TiZrCr (Imma)

TiZrCr was built from TiTaCr (Imma) by replacing Ta by Zr.

How was it computed?
We optimised the atoms and lattice with plane-wave r2SCAN in our DFT code, keeping the symmetry. For comparison we relaxed it with the hybrid HSEsol (our DFT code), PBEsol (our DFT code) and the machine-learned potential MACE-MPA-0.

Computing times, on virtual CPUs of a shared AMD EPYC server
Method | k-points | One run
r2SCAN (our DFT code) | 11×11×11 | 1.8 min on 1 CPU
PBEsol (our DFT code) | 11×11×11 | 69 s on 1 CPU
OFR2 (VASP) | 11×11×11 | not given
r2SCAN (our DFT code, second run) | 11×11×11 | 67 s on 1 CPU
HSEsol (our DFT code) | 9×9×9 | 55 s on 8 CPUs
MACE-MPA-0 | n/a | under 1 s on 1 CPU
One run is the wall time to compute the 6-atom cell from scratch, at fixed geometry with those k-points, plus any analysis of its bands, orbitals and charges, which differs between methods.

The properties listed below are for a state with no moment on Cr. HSEsol tends to make a metal's bands too wide and its moments too large, so a GGA is often nearer to measurement. HSEsol is HSE06's screened hybrid on PBEsol in place of PBE. The density of states is a broadened average over interpolated bands, and can be 20% or more from the value at the Fermi level itself.

Where are the atoms?
The crystal is orthorhombic, Imma (No. 74), with a = 4.908 Å, b = 5.696 Å, c = 7.236 Å. Its sites are Ti 4a (0, 0, 0); Cr 4d (1/4, 1/4, 3/4); Zr 4e (0, 1/4, 0.381).

What is known of its stability?
At 0 K, r2SCAN finds almost no stiffness against one strain. In r2SCAN it is unstable against its elements.

What does the calculation predict?
Property | Method and value
Formation energy (eV/atom) | r2SCAN gives 0.195, PBEsol gives 0.057, MACE-MPA-0 gives 0.042
Volume per atom (Å³) | r2SCAN gives 16.86, HSEsol gives 16.28, PBEsol gives 16.30, MACE-MPA-0 gives 17.08
Bulk modulus (GPa) | MACE-MPA-0 gives 124
Density of states at E_F (states/eV per atom) | r2SCAN gives 1.40, HSEsol gives 0.92, PBEsol gives 1.41
Highest phonon at Γ (cm⁻¹) | PBEsol gives 293, MACE-MPA-0 gives 212

It has no band gap in r2SCAN, and the states at the Fermi level are mainly Cr d, Ti d and Zr d. It has none in HSEsol either.